Relaxed structures: GeSiC2

Biaxial strain was applied to GeSiC2 in the (11-20) plane. Positive strain is tensile. The atoms and the rest of the lattice relaxed, so that the only stress is the imposed one.

GeSiC2 (P3m1), +1.2% biaxial strain in the (11-20) plane, relaxed in PBEsol:
{"group": "Cm", "cell": {"a": 5.516, "b": 3.135, "c": 5.241, "beta": 90.0}, "sites": [["C", "2a", 0.1656, 0.5, 0.8843], ["C", "2a", 0.3346, 0, 0.3648], ["Ge", "2a", 0.1664, 0.5, 0.4998], ["Si", "2a", 0.3334, 0, 0.0011]]}

GeSiC2 (P3m1), +2.4% biaxial strain in the (11-20) plane, relaxed in PBEsol:
{"group": "Cm", "cell": {"a": 5.581, "b": 3.125, "c": 5.303, "beta": 90.0}, "sites": [["C", "2a", 0.1648, 0.5, 0.8842], ["C", "2a", 0.3357, 0, 0.3645], ["Ge", "2a", 0.1661, 0.5, 0.4998], ["Si", "2a", 0.3334, 0, 0.0015]]}

GeSiC2 (P3m1), +3.6% biaxial strain in the (11-20) plane, relaxed in PBEsol:
{"group": "Cm", "cell": {"a": 5.646, "b": 3.117, "c": 5.365, "beta": 90.0}, "sites": [["C", "2a", 0.1642, 0.5, 0.8843], ["C", "2a", 0.3365, 0, 0.3642], ["Ge", "2a", 0.1659, 0.5, 0.4997], ["Si", "2a", 0.3334, 0, 0.0018]]}

GeSiC2 (P3m1), +3.6% biaxial strain in the (11-20) plane, other dimensions held, relaxed in PBEsol:
{"group": "Cm", "cell": {"a": 5.646, "b": 3.147, "c": 5.365, "beta": 90.0}, "sites": [["C", "2a", 0.1647, 0.5, 0.8845], ["C", "2a", 0.3358, 0, 0.3644], ["Ge", "2a", 0.1661, 0.5, 0.4994], ["Si", "2a", 0.3333, 0, 0.0016]]}
